Relaxed structures: IrPt3Ge4

One point defect at a time was put into IrPt3Ge4: Ge vacancy (next to 1 Ir and 5 Pt); Ir vacancy; Pt vacancy (site 1 of 3). The perfect cell has 32 atoms. Its lattice was held, and the atoms relaxed.

IrPt3Ge4 (Pm), relaxed in r2SCAN:
{"group": "Pm", "cell": {"a": 5.654, "b": 3.703, "c": 6.157, "beta": 90.24}, "sites": [["Ge", "1a", 0.1819, 0, 0.6122], ["Ge", "1a", 0.6904, 0, 0.2785], ["Ge", "1b", 0.3054, 0.5, 0.1017], ["Ge", "1b", 0.8216, 0.5, 0.7849], ["Ir", "1a", 0.9982, 0, 0.9987], ["Pt", "1a", 0.5002, 0, 0.8896], ["Pt", "1b", 0.0048, 0.5, 0.3868], ["Pt", "1b", 0.5065, 0.5, 0.5006]]}

A neutral Ge vacancy (next to 1 Ir and 5 Pt) in IrPt3Ge4 (Pm), 32-atom cell, relaxed in r2SCAN:
31
Lattice="-5.6265 0 -6.1579 5.6817 0 -6.1555 5.6541 -7.4051 0.0012" pbc="T T T"
Ge 1.88 -1.76 -11.606
Ge 3.979 -3.661 -10.587
Pt 5.723 -5.546 -9.924
Pt 0.069 -1.859 -9.925
Pt 2.899 -5.527 -9.266
Pt 2.85 -1.866 -9.233
Ge 1.086 -3.715 -8.542
Ge 1.108 0 -8.541
Ge 4.63 -5.567 -7.458
Ge -1.024 -1.839 -7.46
Ge 4.677 -1.833 -7.528
Pt 2.849 -3.716 -6.761
Pt -2.795 0 -6.847
Pt 2.895 0 -6.804
Ir 0.036 0 -6.277
Ir 0.021 -3.712 -6.22
Ir 5.676 -3.693 -6.219
Ge 7.367 -5.569 -5.522
Ge 1.713 -1.836 -5.523
Ge 1.852 -5.645 -5.45
Ge 3.952 -3.744 -4.43
Ge 3.941 0 -4.448
Pt 5.661 -5.547 -3.76
Pt 0.006 -1.858 -3.761
Pt 2.823 -5.54 -3.077
Pt 2.871 -1.878 -3.109
Ge 1.059 -3.69 -2.385
Ge 1.02 0 -2.425
Ge 4.65 -5.572 -1.371
Pt 2.822 -3.689 -0.604
Ir 0.007 0 -0.041

A neutral Ge vacancy (next to 1 Ir and 5 Pt) in IrPt3Ge4 (Pm), 32-atom cell, relaxed in PBEsol:
31
Lattice="-5.5962 0 -6.1126 5.6487 0 -6.108 5.6225 -7.403 0.0023" pbc="T T T"
Ge 1.873 -1.765 -11.531
Ge 3.941 -3.66 -10.497
Pt 5.671 -5.545 -9.855
Pt 0.049 -1.858 -9.857
Pt 2.864 -5.523 -9.181
Pt 2.822 -1.85 -9.157
Ge 1.067 -3.717 -8.491
Ge 1.082 0 -8.479
Ge 4.655 -1.832 -7.463
Ge 4.617 -5.564 -7.387
Ge -1.005 -1.839 -7.389
Pt -2.765 0 -6.811
Pt 2.893 0 -6.773
Pt 2.853 -3.711 -6.737
Ir 0.04 -3.721 -6.151
Ir 0.044 0 -6.187
Ir 5.663 -3.682 -6.148
Ir -5.575 0 -6.134
Ge 7.338 -5.565 -5.49
Ge 1.716 -1.838 -5.492
Ge 1.847 -5.638 -5.421
Ge 3.915 -3.743 -4.386
Ge 3.901 0 -4.401
Pt 5.61 -5.558 -3.747
Pt -0.013 -1.845 -3.749
Pt 2.838 -1.88 -3.07
Pt 2.795 -5.553 -3.047
Ge 1.041 -3.686 -2.381
Ge 1.011 0 -2.415
Ge 4.629 -5.571 -1.353
Pt 2.827 -3.692 -0.627

A neutral Ir vacancy in IrPt3Ge4 (Pm), 32-atom cell, relaxed in r2SCAN:
31
Lattice="-5.6265 0 -6.1579 5.6817 0 -6.1555 5.6541 -7.4051 0.0012" pbc="T T T"
Ge 1.764 -1.821 -11.696
Ge 3.953 -3.728 -10.595
Pt 5.719 -5.609 -9.914
Pt 0.065 -1.796 -9.915
Pt 2.923 -5.585 -9.23
Pt 2.874 -1.873 -9.237
Ge 1.077 -3.719 -8.557
Ge 1.071 0 -8.504
Ge -0.969 -1.891 -7.451
Ge 4.67 -1.71 -7.496
Ge 4.685 -5.514 -7.449
Pt 2.846 -3.698 -6.811
Pt -2.84 0 -6.811
Pt 2.934 0 -6.798
Ir 0.003 -3.864 -6.194
Ir 5.657 -3.542 -6.193
Ir 0.029 0 -6.178
Ge 1.736 -5.584 -5.539
Ge 7.409 -5.55 -5.522
Ge 1.755 -1.856 -5.524
Ge -1.728 0 -4.453
Ge 4.02 0 -4.512
Ge 3.925 -3.677 -4.438
Pt 5.691 -5.516 -3.826
Pt 0.037 -1.889 -3.827
Pt 2.846 -5.532 -3.08
Pt 2.896 -1.82 -3.073
Ge 1.049 -3.686 -2.401
Ge 0.992 0 -2.324
Ge 4.643 -5.695 -1.34
Pt 2.819 -3.707 -0.654

A neutral Ir vacancy in IrPt3Ge4 (Pm), 32-atom cell, relaxed in PBEsol:
31
Lattice="-5.5962 0 -6.1126 5.6487 0 -6.108 5.6225 -7.403 0.0023" pbc="T T T"
Ge 1.764 -1.818 -11.615
Ge 3.912 -3.721 -10.502
Pt 5.671 -5.594 -9.848
Pt 0.048 -1.809 -9.85
Pt 2.889 -5.588 -9.15
Pt 2.841 -1.87 -9.146
Ge 1.062 -3.726 -8.5
Ge 1.05 0 -8.455
Ge 4.664 -5.515 -7.383
Ge -0.959 -1.888 -7.385
Ge 4.66 -1.709 -7.421
Pt 2.849 -3.697 -6.776
Pt -2.804 0 -6.78
Pt 2.919 0 -6.769
Ir 0.018 -3.846 -6.131
Ir 5.641 -3.557 -6.128
Ir 0.037 0 -6.118
Ge 1.737 -5.585 -5.504
Ge 7.378 -5.548 -5.491
Ge 1.755 -1.855 -5.494
Ge 3.998 0 -4.48
Ge 3.886 -3.682 -4.392
Ge -1.735 0 -4.404
Pt 5.641 -5.52 -3.805
Pt 0.018 -1.883 -3.807
Pt 2.815 -5.534 -3.036
Pt 2.863 -1.816 -3.04
Ge 1.036 -3.677 -2.389
Ge 0.99 0 -2.327
Ge 4.634 -5.694 -1.31
Pt 2.823 -3.706 -0.665

A neutral Pt vacancy (site 1 of 3) in IrPt3Ge4 (Pm), 32-atom cell, relaxed in r2SCAN:
31
Lattice="-5.6265 0 -6.1579 5.6817 0 -6.1555 5.6541 -7.4051 0.0012" pbc="T T T"
Ge 1.796 -1.897 -11.698
Ge 3.977 -3.731 -10.585
Pt 5.751 -5.616 -9.914
Pt 0.097 -1.789 -9.915
Pt 2.91 -5.534 -9.198
Pt 2.886 -1.837 -9.237
Ge 1.055 -3.706 -8.551
Ge 1.24 0 -8.423
Ge 4.685 -5.55 -7.501
Ge -0.97 -1.855 -7.502
Ge 4.62 -1.8 -7.448
Pt 2.833 -3.558 -6.797
Pt -2.788 0 -6.811
Ir 0.003 -3.712 -6.2
Ir 5.657 -3.693 -6.199
Ir 0.045 0 -6.192
Ge 7.407 -5.71 -5.534
Ge 1.769 -5.508 -5.541
Ge 1.753 -1.695 -5.535
Ge 3.859 0 -4.58
Ge 3.949 -3.674 -4.429
Ge -1.745 0 -4.447
Pt 5.669 -5.54 -3.787
Pt 0.015 -1.865 -3.788
Pt 2.858 -5.568 -3.08
Pt 2.882 -1.871 -3.042
Ge 1.028 -3.699 -2.394
Ge 1.047 0 -2.386
Ge 4.593 -5.605 -1.291
Pt 2.805 -3.848 -0.64
Ir -0.004 0 -0.037

A neutral Pt vacancy (site 1 of 3) in IrPt3Ge4 (Pm), 32-atom cell, relaxed in PBEsol:
31
Lattice="-5.5962 0 -6.1126 5.6487 0 -6.108 5.6225 -7.403 0.0023" pbc="T T T"
Ge 1.794 -1.893 -11.621
Ge 3.943 -3.738 -10.497
Pt 5.704 -5.619 -9.846
Pt 0.081 -1.784 -9.848
Pt 2.854 -1.848 -9.157
Pt 2.87 -5.538 -9.12
Ge 1.036 -3.707 -8.497
Ge 1.236 0 -8.357
Ge 4.662 -5.55 -7.433
Ge -0.96 -1.853 -7.435
Ge 4.6 -1.796 -7.384
Pt 2.837 -3.575 -6.766
Pt -2.761 0 -6.776
Ir 0.022 -3.71 -6.137
Ir 5.644 -3.693 -6.135
Ir 0.05 0 -6.126
Ge 7.38 -5.7 -5.51
Ge 1.768 -5.51 -5.511
Ge 1.757 -1.703 -5.512
Ge 3.834 0 -4.525
Ge 3.916 -3.665 -4.386
Ge -1.752 0 -4.4
Pt 5.622 -5.539 -3.771
Pt -0.001 -1.864 -3.773
Pt 2.828 -5.555 -3.047
Pt 2.844 -1.865 -3.009
Ge 1.01 -3.696 -2.386
Ge 1.03 0 -2.382
Ge 4.574 -5.607 -1.273
Pt 2.81 -3.828 -0.655
Ir 0.013 0 -0.02
